Relaxed structures: MgMoN2

Hydrostatic pressure was applied to MgMoN2. The atoms and the lattice relaxed at each pressure.

MgMoN2 (P63/mmc), relaxed in AM05 (SIESTA):
{"group": "P6_3/mmc", "cell": {"a": 2.905, "c": 10.581}, "sites": [["Mg", "2a", 0, 0, 0], ["Mo", "2c", "1/3", "2/3", 0.25], ["N", "4f", "1/3", "2/3", 0.6287]]}

MgMoN2 (P63/mmc), at 3 GPa, relaxed in r2SCAN (VASP):
{"group": "P6_3/mmc", "cell": {"a": 2.901, "c": 10.476}, "sites": [["Mg", "2a", 0, 0, 0], ["Mo", "2c", "1/3", "2/3", 0.25], ["N", "4f", "1/3", "2/3", 0.6268]]}

MgMoN2 (P63/mmc), at 3 GPa, relaxed in PBEsol (VASP):
{"group": "P6_3/mmc", "cell": {"a": 2.889, "c": 10.461}, "sites": [["Mg", "2a", 0, 0, 0], ["Mo", "2c", "1/3", "2/3", 0.25], ["N", "4f", "1/3", "2/3", 0.6276]]}

MgMoN2 (P63/mmc), at 3 GPa, relaxed in LDA (GPAW):
{"group": "P6_3/mmc", "cell": {"a": 2.863, "c": 10.367}, "sites": [["Mg", "2a", 0, 0, 0], ["Mo", "2c", "1/3", "2/3", 0.25], ["N", "4f", "1/3", "2/3", 0.6277]]}

MgMoN2 (P63/mmc), at 3 GPa, relaxed in TM (VASP):
{"group": "P6_3/mmc", "cell": {"a": 2.898, "c": 10.474}, "sites": [["Mg", "2a", 0, 0, 0], ["Mo", "2c", "1/3", "2/3", 0.25], ["N", "4f", "1/3", "2/3", 0.6262]]}

MgMoN2 (P63/mmc), at 3 GPa, relaxed in AM05 (SIESTA):
{"group": "P6_3/mmc", "cell": {"a": 2.894, "c": 10.533}, "sites": [["Mg", "2a", 0, 0, 0], ["Mo", "2c", "1/3", "2/3", 0.25], ["N", "4f", "1/3", "2/3", 0.6283]]}

MgMoN2 (P63/mmc), at 6 GPa, relaxed in r2SCAN (VASP):
{"group": "P6_3/mmc", "cell": {"a": 2.891, "c": 10.435}, "sites": [["Mg", "2a", 0, 0, 0], ["Mo", "2c", "1/3", "2/3", 0.25], ["N", "4f", "1/3", "2/3", 0.6265]]}

MgMoN2 (P63/mmc), at 6 GPa, relaxed in PBEsol (VASP):
{"group": "P6_3/mmc", "cell": {"a": 2.88, "c": 10.419}, "sites": [["Mg", "2a", 0, 0, 0], ["Mo", "2c", "1/3", "2/3", 0.25], ["N", "4f", "1/3", "2/3", 0.6273]]}

MgMoN2 (P63/mmc), at 6 GPa, relaxed in LDA (GPAW):
{"group": "P6_3/mmc", "cell": {"a": 2.854, "c": 10.327}, "sites": [["Mg", "2a", 0, 0, 0], ["Mo", "2c", "1/3", "2/3", 0.25], ["N", "4f", "1/3", "2/3", 0.6274]]}

MgMoN2 (P63/mmc), at 6 GPa, relaxed in TM (VASP):
{"group": "P6_3/mmc", "cell": {"a": 2.889, "c": 10.432}, "sites": [["Mg", "2a", 0, 0, 0], ["Mo", "2c", "1/3", "2/3", 0.25], ["N", "4f", "1/3", "2/3", 0.6259]]}

MgMoN2 (P63/mmc), at 6 GPa, relaxed in AM05 (SIESTA):
{"group": "P6_3/mmc", "cell": {"a": 2.885, "c": 10.489}, "sites": [["Mg", "2a", 0, 0, 0], ["Mo", "2c", "1/3", "2/3", 0.25], ["N", "4f", "1/3", "2/3", 0.6279]]}

MgMoN2 (P63/mmc), at 12 GPa, relaxed in r2SCAN (VASP):
{"group": "P6_3/mmc", "cell": {"a": 2.874, "c": 10.358}, "sites": [["Mg", "2a", 0, 0, 0], ["Mo", "2c", "1/3", "2/3", 0.25], ["N", "4f", "1/3", "2/3", 0.6259]]}

MgMoN2 (P63/mmc), at 12 GPa, relaxed in LDA (GPAW):
{"group": "P6_3/mmc", "cell": {"a": 2.837, "c": 10.252}, "sites": [["Mg", "2a", 0, 0, 0], ["Mo", "2c", "1/3", "2/3", 0.25], ["N", "4f", "1/3", "2/3", 0.6268]]}

MgMoN2 (P63/mmc), at 12 GPa, relaxed in TM (VASP):
{"group": "P6_3/mmc", "cell": {"a": 2.871, "c": 10.354}, "sites": [["Mg", "2a", 0, 0, 0], ["Mo", "2c", "1/3", "2/3", 0.25], ["N", "4f", "1/3", "2/3", 0.6253]]}

MgMoN2 (P63/mmc), at 12 GPa, relaxed in AM05 (SIESTA):
{"group": "P6_3/mmc", "cell": {"a": 2.866, "c": 10.407}, "sites": [["Mg", "2a", 0, 0, 0], ["Mo", "2c", "1/3", "2/3", 0.25], ["N", "4f", "1/3", "2/3", 0.6272]]}
